Relaxed structures: Na6S5O

One point defect at a time was put into Na6S5O: S vacancy (site 2 of 3); Na vacancy (11-fold site). The perfect cell has 36 atoms. Its lattice was held, and the atoms relaxed.

Na6S5O (P31m), relaxed in r2SCAN:
{"group": "P31m", "cell": {"a": 7.416, "c": 5.291}, "sites": [["Na", "3c", 0, 0.2801, 0.5228], ["Na", "3c", 0, 0.6278, 0.0219], ["O", "1a", 0, 0, 0.717], ["S", "1a", 0, 0, 0.0419], ["S", "2b", "1/3", "2/3", 0.326], ["S", "2b", "1/3", "2/3", 0.7275]]}

Na6S5O (P31m), relaxed in r2SCAN+D3(BJ)-ATM:
{"group": "P31m", "cell": {"a": 7.35, "c": 5.233}, "sites": [["Na", "3c", 0, 0.2778, 0.5183], ["Na", "3c", 0, 0.6295, 0.0177], ["O", "1a", 0, 0, 0.7367], ["S", "1a", 0, 0, 0.0651], ["S", "2b", "1/3", "2/3", 0.3201], ["S", "2b", "1/3", "2/3", 0.7251]]}

A neutral S vacancy (site 2 of 3) in Na6S5O (P31m), 36-atom cell, relaxed in r2SCAN:
{"group": "R3", "cell": {"a": 12.844, "c": 15.874}, "sites": [["Na", "9b", 0.0637, 0.8751, 0.6936], ["Na", "9b", 0.0803, 0.8762, 0.3417], ["Na", "9b", 0.1059, 0.8887, 0.9909], ["Na", "9b", 0.1756, 0.4234, 0.1845], ["Na", "9b", 0.1874, 0.4272, 0.8322], ["Na", "9b", 0.1886, 0.4189, 0.5132], ["O", "9b", 0.008, 0.3544, 0.5833], ["S", "3a", 0, 0, 0.0898], ["S", "3a", 0, 0, 0.2252], ["S", "3a", 0, 0, 0.4446], ["S", "3a", 0, 0, 0.5787], ["S", "3a", 0, 0, 0.8283], ["S", "9b", 0.0008, 0.6561, 0.779], ["S", "9b", 0.0062, 0.6676, 0.2465], ["S", "9b", 0.016, 0.3466, 0.3551]]}

A neutral S vacancy (site 2 of 3) in Na6S5O (P31m), 36-atom cell, relaxed in PBEsol:
{"group": "R3", "cell": {"a": 12.871, "c": 15.619}, "sites": [["Na", "9b", 0.0663, 0.8772, 0.6943], ["Na", "9b", 0.0815, 0.8761, 0.3414], ["Na", "9b", 0.1033, 0.8879, 0.9904], ["Na", "9b", 0.1759, 0.4233, 0.1819], ["Na", "9b", 0.188, 0.418, 0.5135], ["Na", "9b", 0.188, 0.4283, 0.8319], ["O", "9b", 0.0065, 0.353, 0.5835], ["S", "3a", 0, 0, 0.0887], ["S", "3a", 0, 0, 0.2264], ["S", "3a", 0, 0, 0.4432], ["S", "3a", 0, 0, 0.5797], ["S", "3a", 0, 0, 0.832], ["S", "9b", 0.0022, 0.6566, 0.7772], ["S", "9b", 0.0078, 0.6672, 0.2474], ["S", "9b", 0.0137, 0.3447, 0.3573]]}

A neutral S vacancy (site 2 of 3) in Na6S5O (P31m), 36-atom cell, relaxed in r2SCAN+D3(BJ)-ATM:
{"group": "R3", "cell": {"a": 12.731, "c": 15.699}, "sites": [["Na", "9b", 0.0626, 0.8746, 0.6942], ["Na", "9b", 0.0828, 0.8778, 0.3402], ["Na", "9b", 0.1043, 0.89, 0.9888], ["Na", "9b", 0.1747, 0.4231, 0.1818], ["Na", "9b", 0.186, 0.4163, 0.5126], ["Na", "9b", 0.1881, 0.4275, 0.8321], ["O", "9b", 0.0057, 0.3531, 0.586], ["S", "3a", 0, 0, 0.0896], ["S", "3a", 0, 0, 0.2262], ["S", "3a", 0, 0, 0.444], ["S", "3a", 0, 0, 0.5792], ["S", "3a", 0, 0, 0.8332], ["S", "9b", 0.0003, 0.6548, 0.7773], ["S", "9b", 0.0072, 0.6678, 0.2461], ["S", "9b", 0.0151, 0.3472, 0.3591]]}

A neutral Na vacancy (11-fold site) in Na6S5O (P31m), 36-atom cell, relaxed in r2SCAN:
35
Lattice="-3.7079 -6.4222 -5.2913 -3.7079 6.4222 -5.2913 7.4157 0 -5.2913" pbc="T T T"
O 0.184 0.319 -14.376
S 0.066 0.115 -11.013
Na 1.516 2.626 -10.868
S 3.604 6.242 -10.695
Na 1.281 -2.316 -10.615
Na -2.646 -0.049 -10.615
O -0.087 -0.151 -9.332
S 3.579 -2.119 -9.075
S -3.625 2.04 -9.075
S 3.715 2.128 -9.1
S -0.014 4.281 -9.1
S -0.004 -4.312 -9.043
S -3.733 -2.159 -9.043
Na 2.757 4.776 -8.151
Na 1.981 0.056 -8.137
Na -0.942 1.744 -8.137
Na -1.064 -1.842 -8.009
Na 2.595 -4.588 -7.926
Na -5.271 -0.047 -7.926
S 3.497 -2.109 -6.981
S -3.575 1.974 -6.981
S 3.702 2.202 -6.986
S 0.056 4.307 -6.986
S -0.125 -4.348 -6.929
S -3.703 -2.282 -6.929
S 0.033 0.057 -5.949
Na 4.555 -0.012 -5.471
Na -2.288 3.938 -5.471
Na 1.213 -2.349 -5.295
Na -2.641 -0.123 -5.295
Na 1.347 2.332 -5.318
Na -2.441 -4.228 -5.064
O 0.254 0.44 -4.322
Na 1.974 -0.022 -2.769
Na -1.006 1.699 -2.769

A neutral Na vacancy (11-fold site) in Na6S5O (P31m), 36-atom cell, relaxed in PBEsol:
35
Lattice="-3.7156 -6.4356 -5.2063 -3.7156 6.4356 -5.2063 7.4311 0 -5.2063" pbc="T T T"
O 0.2 0.347 -14.166
S 0.058 0.101 -10.882
Na 1.51 2.616 -10.715
Na 1.277 -2.318 -10.449
Na -2.646 -0.053 -10.449
O -0.088 -0.153 -9.202
S 3.721 2.147 -8.97
S -0.001 4.296 -8.97
S 0.003 -4.324 -8.904
S -3.747 -2.159 -8.904
S 3.572 -2.099 -8.943
S -3.604 2.044 -8.943
Na 1.985 0.063 -8.015
Na -0.938 1.75 -8.015
Na 2.765 4.789 -8.018
Na -1.069 -1.852 -7.881
Na 2.588 -4.595 -7.803
Na -5.274 -0.057 -7.803
S -0.146 -4.358 -6.784
S -3.702 -2.305 -6.784
S 3.474 -2.13 -6.842
S -3.581 1.943 -6.842
S 3.701 2.199 -6.85
S 0.054 4.305 -6.85
S 0.036 0.062 -5.868
Na 4.576 -0.023 -5.396
Na -2.308 3.952 -5.396
Na 1.2 -2.33 -5.198
Na -2.618 -0.125 -5.198
Na 1.349 2.337 -5.224
Na -2.438 -4.222 -4.967
O 0.253 0.438 -4.239
Na 1.977 -0.015 -2.694
Na -1.002 1.704 -2.694
S -0.1 -0.173 -0.146

A neutral Na vacancy (11-fold site) in Na6S5O (P31m), 36-atom cell, relaxed in r2SCAN+D3(BJ)-ATM:
35
Lattice="-3.6752 -6.3656 -5.233 -3.6752 6.3656 -5.233 7.3504 0 -5.233" pbc="T T T"
O 0.183 0.317 -14.284
S 0.081 0.14 -10.948
Na 1.519 2.631 -10.76
Na 1.247 -2.268 -10.474
Na -2.588 -0.054 -10.474
O -0.099 -0.171 -9.276
S 3.556 -2.098 -8.974
S -3.595 2.03 -8.974
S 3.68 2.119 -8.996
S -0.005 4.247 -8.996
S -0.016 -4.282 -8.935
S -3.7 -2.155 -8.935
Na 1.964 0.066 -8.067
Na -0.925 1.733 -8.067
Na 2.744 4.752 -8.056
Na -1.054 -1.825 -7.903
Na 2.573 -4.551 -7.847
Na -5.227 -0.048 -7.847
S 3.45 -2.081 -6.886
S -3.528 1.948 -6.886
S 3.667 2.2 -6.888
S 0.072 4.276 -6.888
S -0.124 -4.318 -6.826
S -3.677 -2.266 -6.826
S 0.033 0.057 -5.939
Na 4.508 -0.003 -5.402
Na -2.257 3.902 -5.402
Na 1.324 2.294 -5.25
Na 1.184 -2.291 -5.206
Na -2.575 -0.12 -5.206
Na -2.422 -4.195 -5.021
O 0.214 0.372 -4.289
Na 1.924 -0.038 -2.695
Na -0.995 1.648 -2.695
S -0.107 -0.185 -0.196
